Crystal record: MoTi3S6Se2 (C2/m)

This crystal was modelled from MoSn3S6Se2 (C2/m; itself made from SnS2 by substitution) by replacing Sn by Ti.

Method
VASP relaxed the cell in r2SCAN, with PBE PAW potentials (S, Ti_sv, Se, Mo_sv), a 500 eV cutoff, Gaussian smearing of 0.1 eV. A copy was also relaxed with PBEsol (VASP) and the machine-learned potential PET-MAD-S 1.6.

Computing times, on virtual CPUs of a shared Intel Xeon server
Method | k-points | One run
r2SCAN (VASP) | 5×5×5 | not given
r2SCAN (GPAW) | 5×5×5 | 5.8 min on 8 CPUs
PBEsol (VASP) | 5×5×5 | not given
PET-MAD-S 1.6 | n/a | under 1 s on 1 CPU
One run is the wall time to compute the 12-atom cell from scratch, at fixed geometry with those k-points, plus any analysis of its bands, orbitals and charges, which differs between methods.

The formation energy's elemental references include the S8 molecule. The density of states is a broadened average over interpolated bands, and can be 20% or more from the value at the Fermi level itself.

Structure
The crystal is monoclinic (C2/m). Its primitive cell in fractional coordinates:
a, b, c = 6.996, 6.996, 6.849 Å; α, β, γ = 120.03°, 120.03°, 60.95°
S 0.7605 0.2455 0.2518
S 0.2476 0.2476 0.7395
S 0.2455 0.7605 0.2518
S 0.2395 0.7545 0.7482
S 0.7524 0.7524 0.2606
S 0.7545 0.2395 0.7482
Se 0.2591 0.2591 0.2423
Se 0.7409 0.7409 0.7577
Mo 0 0 0
Ti 0.5 0 0.5
Ti 0 0 0.5
Ti 0 0.5 0.5

Properties
Formation energy (eV/atom): r2SCAN gives −1.210, PBEsol gives −1.092, PET-MAD-S 1.6 gives −1.220
Volume per atom (Å³): r2SCAN gives 19.88, PBEsol gives 18.58, PET-MAD-S 1.6 gives 19.72
Bulk modulus (GPa): PET-MAD-S 1.6 gives 50
Density of states within 0.4 eV of E_F (states/eV per atom): r2SCAN gives 0.43, PBEsol gives 0.45

It has no band gap in r2SCAN, and the states at the Fermi level are mainly Mo d and Ti d.

Stability
At 0 K, PET-MAD-S 1.6 finds no imaginary vibration at the zone centre.